Relaxed structures: GaP

In GaP, a fraction x of the Ga atoms was replaced by Al. Every composition used one cell of 12 atoms with 6 of these sites, and the atoms and the lattice relaxed.

AlGa5P6 (P31m), relaxed in PBE:
{"group": "P31m", "cell": {"a": 6.725, "c": 6.394}, "sites": [["Al", "1a", 0, 0, 0.4993], ["Ga", "2b", "1/3", "2/3", 0.4999], ["Ga", "3c", 0, 0.6666, 0.0001], ["P", "1a", 0, 0, 0.873], ["P", "2b", "1/3", "2/3", 0.8742], ["P", "3c", 0, 0.667, 0.3743]]}
